Relaxed structures: CrHfN2

Superlattices of CrHfN2 and CrHfC2 were built with (001) interfaces. Each has n planes of N and then n of C, and n was varied. Each stands free: its atoms and lattice relaxed, so the two kinds of layer share one in-plane lattice. The two pure crystals are given unstrained, in the same structure.

CrHfN2 (I41/amd), spin-polarized, relaxed in LDA:
{"group": "I4_1/amd", "origin": 2, "cell": {"a": 4.323, "c": 8.473}, "sites": [["Cr", "4b", 0, 0.25, 0.375], ["Hf", "4a", 0, 0.25, 0.875], ["N", "8e", 0, 0.25, 0.1317]]}

CrHfN2 (I41/amd), spin-polarized, relaxed in r2SCAN+rVV10:
{"group": "I4_1/amd", "origin": 2, "cell": {"a": 4.405, "c": 8.623}, "sites": [["Cr", "4b", 0, 0.25, 0.375], ["Hf", "4a", 0, 0.25, 0.875], ["N", "8e", 0, 0.25, 0.13]]}

CrHfCN (I-4m2), 1 + 1 superlattice, spin-polarized, relaxed in LDA:
{"group": "I-4m2", "cell": {"a": 4.33, "c": 8.548}, "sites": [["C", "4e", 0, 0, 0.2606], ["Cr", "2b", 0, 0, 0.5], ["Cr", "2c", 0, 0.5, 0.25], ["Hf", "2a", 0, 0, 0], ["Hf", "2d", 0, 0.5, 0.75], ["N", "4f", 0, 0.5, 0.0053]]}

CrHfCN (I-4m2), 1 + 1 superlattice, spin-polarized, relaxed in r2SCAN+rVV10:
{"group": "I-4m2", "cell": {"a": 4.42, "c": 8.759}, "sites": [["C", "4e", 0, 0, 0.2442], ["Cr", "2a", 0, 0, 0], ["Cr", "2d", 0, 0.5, 0.75], ["Hf", "2b", 0, 0, 0.5], ["Hf", "2c", 0, 0.5, 0.25], ["N", "4f", 0, 0.5, 0.5043]]}

CrHfCN (Pmma), 2 + 2 superlattice, spin-polarized, relaxed in LDA (doubtful):
{"group": "Pmma", "cell": {"a": 4.309, "b": 4.333, "c": 8.607}, "sites": [["C", "2e", 0.25, 0, 0.1142], ["C", "2f", 0.25, 0.5, 0.8631], ["Cr", "2e", 0.25, 0, 0.8898], ["Cr", "2f", 0.25, 0.5, 0.6294], ["Hf", "2e", 0.25, 0, 0.3725], ["Hf", "2f", 0.25, 0.5, 0.1254], ["N", "2e", 0.25, 0, 0.6242], ["N", "2f", 0.25, 0.5, 0.3808]]}

CrHfCN (Pmma), 2 + 2 superlattice, spin-polarized, relaxed in r2SCAN+rVV10:
{"group": "Pmma", "cell": {"a": 4.413, "b": 4.406, "c": 8.799}, "sites": [["C", "2e", 0.25, 0, 0.1188], ["C", "2f", 0.25, 0.5, 0.8648], ["Cr", "2e", 0.25, 0, 0.8784], ["Cr", "2f", 0.25, 0.5, 0.6296], ["Hf", "2e", 0.25, 0, 0.3715], ["Hf", "2f", 0.25, 0.5, 0.1233], ["N", "2e", 0.25, 0, 0.6238], ["N", "2f", 0.25, 0.5, 0.3799]]}

CrHfC2 (I41/amd), spin-polarized, unstable to distortion according to a learned potential, relaxed in LDA (doubtful):
{"group": "I4_1/amd", "origin": 2, "cell": {"a": 4.346, "c": 8.533}, "sites": [["C", "8e", 0, 0.25, 0.1355], ["Cr", "4b", 0, 0.25, 0.375], ["Hf", "4a", 0, 0.25, 0.875]]}

CrHfC2 (I41/amd), spin-polarized, unstable to distortion according to a learned potential, relaxed in r2SCAN+rVV10 (doubtful):
{"group": "I4_1/amd", "origin": 2, "cell": {"a": 4.425, "c": 8.802}, "sites": [["C", "8e", 0, 0.25, 0.133], ["Cr", "4b", 0, 0.25, 0.375], ["Hf", "4a", 0, 0.25, 0.875]]}
